Crystal record: InYTe2 (R3m)

InYTe2 was modelled from InBiTe2 (R3m) by replacing Bi by Y.

r2SCAN: meta-GGA DFT (our DFT code), gave the structure
HSE06: hybrid DFT (our DFT code), relaxed for itself
PBEsol: plane-wave DFT (our DFT code), relaxed for itself
MACE-MPA-0: machine-learned potential, relaxed for itself

Computing times, on virtual CPUs of a shared AMD EPYC server
Method | k-points | One run
r2SCAN (our DFT code) | 9×9×9 | 83 s on 1 CPU
PBEsol (our DFT code) | 9×9×9 | 60 s on 1 CPU
LAK (VASP) | 9×9×9 | not given
mTASK (VASP) | 9×9×9 | not given
HSE06 (our DFT code) | 4×4×4 | 66 s on 1 CPU
MACE-MPA-0 | n/a | under 1 s on 1 CPU
One run is the wall time to compute the 4-atom cell from scratch, at fixed geometry with those k-points, plus any analysis of its bands, orbitals and charges, which differs between methods. Semilocal runs correct the energies, forces and stresses of HSE06 (our DFT code) for a coarse k-mesh, and a single run's time leaves them out.

Spin-orbit coupling is left out of the properties listed below, though the crystal holds Te. The HSE06 k-mesh is coarse, which can put its gap about 0.05 eV off.

Band gap (eV): r2SCAN gives 0.27, HSE06 gives 0.48, PBEsol gives 0.00
Formation energy (eV/atom): r2SCAN gives −1.147, HSE06 gives −1.147, PBEsol gives −0.938, MACE-MPA-0 gives −1.004
Volume per atom (Å³): r2SCAN gives 34.53, HSE06 gives 34.51, PBEsol gives 32.39, MACE-MPA-0 gives 34.94
Bulk modulus (GPa): PBEsol gives 32, MACE-MPA-0 gives 26
Harmonic-mean electron mass (m_e): HSE06 gives 0.379
Harmonic-mean hole mass (m_e): HSE06 gives 0.18
Shear modulus (GPa): PBEsol gives 19, MACE-MPA-0 gives 17

mTASK in the program VASP disagrees on the band gap, giving 1.00 eV. Local-orbital vdW-DF2 in the program SIESTA disagrees on the volume per atom, giving 38.75 Å³.

At 0 K, r2SCAN finds no imaginary vibration at the zone centre.

The crystal is trigonal (R3m). Its primitive cell in extended XYZ format, in Å:
4
Lattice="-2.1946 3.8011 0 2.1946 3.8011 0 -2.1946 -1.267 -8.2791" pbc="T T T"
In -2.195 3.801 -4.187
Te 0 5.068 -1.776
Te -2.195 1.267 -6.495
Y 0 2.534 -8.276

Y has 6 Te at 3.10 Å; In has 6 Te at 3.43 to 3.50 Å.